Relaxed structures: SnSi4C5

In SnSi4C5, every Sn atom was replaced by Ge or Ta. Each began in the structure of SnSi4C5, and the atoms and the lattice relaxed within its symmetry.

GeSi4C5 (R3m), relaxed in PBEsol (VASP):
{"group": "R3m", "cell": {"a": 3.108, "c": 38.191}, "sites": [["C", "3a", 0, 0, 0.0009], ["C", "3a", 0, 0, 0.1326], ["C", "3a", 0, 0, 0.3999], ["C", "3a", 0, 0, 0.6019], ["C", "3a", 0, 0, 0.8648], ["Ge", "3a", 0, 0, 0.9168], ["Si", "3a", 0, 0, 0.0504], ["Si", "3a", 0, 0, 0.1821], ["Si", "3a", 0, 0, 0.4495], ["Si", "3a", 0, 0, 0.6512]]}

TaSi4C5 (R3m), relaxed in PBEsol (VASP):
{"group": "R3m", "cell": {"a": 3.134, "c": 39.205}, "sites": [["C", "3a", 0, 0, 0.0026], ["C", "3a", 0, 0, 0.1307], ["C", "3a", 0, 0, 0.3999], ["C", "3a", 0, 0, 0.6059], ["C", "3a", 0, 0, 0.8611], ["Si", "3a", 0, 0, 0.0515], ["Si", "3a", 0, 0, 0.1797], ["Si", "3a", 0, 0, 0.4488], ["Si", "3a", 0, 0, 0.6539], ["Ta", "3a", 0, 0, 0.9158]]}

GeSi4C5 (R3m), held on the lattice of SnSi4C5, relaxed in PBEsol (VASP):
{"group": "R3m", "cell": {"a": 3.173, "c": 39.209}, "sites": [["C", "3a", 0, 0, 0.0009], ["C", "3a", 0, 0, 0.1326], ["C", "3a", 0, 0, 0.3999], ["C", "3a", 0, 0, 0.6019], ["C", "3a", 0, 0, 0.8648], ["Ge", "3a", 0, 0, 0.9169], ["Si", "3a", 0, 0, 0.0503], ["Si", "3a", 0, 0, 0.1821], ["Si", "3a", 0, 0, 0.4495], ["Si", "3a", 0, 0, 0.6512]]}
